Orthorhombic BaSrAu2P2 from first principles

This crystal was built from SrAuP (P63/mmc) by replacing 50% of the Sr by Ca in an ordered pattern, then replacing Ca by Ba.

How was it computed?
PBEsol: plane-wave DFT (our DFT code), gave the structure
PET-OMat-S: machine-learned potential, relaxed for itself
r2SCAN: meta-GGA DFT (VASP), relaxed for itself
M06-HF: hybrid DFT (VASP), at the PBEsol geometry

Computing times, on virtual CPUs of a shared AMD EPYC server
Method | k-points | One run
PBEsol (our DFT code) | 7×7×7 | 3.1 min on 1 CPU
r2SCAN (VASP) | 7×7×7 | not given
HSE06 (our DFT code) | 7×7×7 | 96 s on 16 CPUs
M06-HF (VASP) | 4×4×4 | not given
PET-OMat-S | n/a | under 1 s on 1 CPU
One run is the wall time to compute the 12-atom cell from scratch, at fixed geometry with those k-points, plus any analysis of its bands, orbitals and charges, which differs between methods.

The formation energy's elemental references include orthorhombic P. M06-HF is a global hybrid meta-GGA of the Minnesota family, with many parameters that were fitted to molecules. M06-HF typically makes a semiconductor's gap 4.5 eV too wide.

Where are the atoms?
The crystal is orthorhombic (Imm2). Its primitive cell in extended XYZ format, in Å:
12
Lattice="-4.3229 0 0 0 7.5099 0 2.1614 -3.7549 -8.7533" pbc="T T T"
P -2.161 6.226 -2.188
P 0 2.53 -2.188
P 0 -2.514 -6.524
P -2.161 1.241 -6.606
Ba 0 -0.002 -0.007
Ba 0 -0.002 -4.37
Sr 0 0.013 -8.749
Sr -2.161 3.768 -4.381
Au -2.161 -1.252 -6.58
Au 0 2.503 -6.55
Au 0 4.973 -2.188
Au -2.161 1.293 -2.188

What is known of its stability?
At 0 K, PET-OMat-S finds no imaginary vibration in a supercell of 24 atoms.

What does the calculation predict?
Method | Band gap (eV) | Formation energy (eV/atom) | Volume per atom (Å³) | Bulk modulus (GPa)
PBEsol | 0.00 | −0.936 | 23.68 | n/a
PET-OMat-S | n/a | −0.895 | 25.10 | 58
r2SCAN | 0.00 | −1.038 | 24.51 | n/a
M06-HF | 3.21 | n/a | n/a | n/a

It has no band gap in PBEsol. It has none in HSE06 either.